Monoclinic K4Cr2O5 from first principles

The starting structure is that of Cs4Fe2O5 (C2/c), with Fe replaced by Cr, and Cs replaced by K.

VASP relaxed the atoms and the lattice in PBE+U, with PBE PAW potentials (O, K_sv, Cr_pv), a 520 eV cutoff, Gaussian smearing of 0.05 eV, U = 3.7 eV on Cr d and 4×4×3 k-points along the computed cell's own vectors. r2SCAN was run once at that geometry, with no U, from the same starting spins. Its potential for Cr has the 3p shell in the core. The spins are collinear and spin–orbit coupling is left out, so no moment has an orbital part. An atom's moment is the part within a sphere round it, so the atoms' moments needn't add up to the cell's. In a test, such moments on V to Ni lay typically 0.2 to 0.4 μB from measured ordered moments. In a test, a search of spin orders like the one below ended with antiparallel spins for three in four known antiferromagnets, and with parallel ones for seven in eight ferromagnets.

Computing times, on virtual CPUs of a shared server
Method | k-points | Work | Runs | Total CPU time
PBE+U (VASP) | 4×4×3 | 1 cell of 22 atoms, relaxed | 10 | 8.8 h
r2SCAN (VASP) | 4×4×3 | 1 cell of 22 atoms, fixed geometry | 1 | 1.9 h
A total includes any relaxation, mostly from another method's geometry, and further runs for band edges, spin states, other properties or references, whose cells and meshes can differ.

A machine-learned potential finds that the relaxed structure, once disturbed, distorts and gains about 6 meV per atom or more. The PBE+U formation energy is against the pure elements, each relaxed by the same method but with no U on Cr. It includes the fitted corrections of Wang et al. (2021) that the Materials Project uses: −0.687 eV for each O and −1.999 eV for each Cr. In a test on known compounds, such values lay typically 0.05 eV per atom from measured enthalpies, and over 0.18 in one case of ten. It doesn't show whether the crystal is stable against other compounds.

The crystal is monoclinic (C2/c). Its 22-atom cell in fractional coordinates:
a, b, c = 9.285, 9.285, 6.981 Å; α, β, γ = 93.18°, 93.18°, 134.79°
O 0.2601 0.9818 0.6226
O 0.0182 0.7399 0.8774
O 0.7399 0.0182 0.3774
O 0.9818 0.2601 0.1226
O 0.5 0 0
O 0 0.5 0.5
O 0.6115 0.7801 0.9362
O 0.2199 0.3885 0.5638
O 0.3885 0.2199 0.0638
O 0.7801 0.6115 0.4362
K 0.528 0.472 0.75
K 0.472 0.528 0.25
K 0.9689 0.0311 0.75
K 0.0311 0.9689 0.25
K 0.4558 0.8153 0.6065
K 0.1847 0.5442 0.8935
K 0.5442 0.1847 0.3935
K 0.8153 0.4558 0.1065
Cr 0.3034 0.0009 0.903
Cr 0.9991 0.6966 0.597
Cr 0.6966 0.9991 0.097
Cr 0.0009 0.3034 0.403

Spin moments in μB, in the same order of atoms:
PBE+U: 0.00 0.00 0.00 0.00 0.00 0.00 0.02 −0.02 −0.02 0.02 0.00 0.00 0.00 0.00 0.00 0.00 0.00 0.00 2.79 −2.79 −2.79 2.79
r2SCAN: 0.00 0.00 0.00 0.00 0.00 0.00 0.00 0.00 0.00 0.00 0.00 0.00 0.00 0.00 0.00 0.00 0.00 0.00 2.62 −2.62 −2.62 2.62

Property | Method and value
Net spin moment of the 22-atom cell | PBE+U gives 0.00 μB, r2SCAN gives 0.00 μB
Formation energy | PBE+U gives −1.804 eV/atom
Volume | PBE+U gives 19.21 Å³ per atom

In PBE+U the state given has antiparallel spins that cancel, and a gap at the computed k-points. Its spins started with sizes of 4 μB on Cr. The crystal was first relaxed from a start with parallel spins, and two other patterns of signs were then tried at that geometry. The lower lay 15 meV per atom of Cr below the first state, so it was relaxed in its turn and is the one given. The first had parallel spins, with a net moment of 12.00 μB for this cell. An order that wasn't tried may lie lower. The relaxation kept the symmetry of the atoms and their starting spins. Any distortions of under 0.02 Å were then averaged out.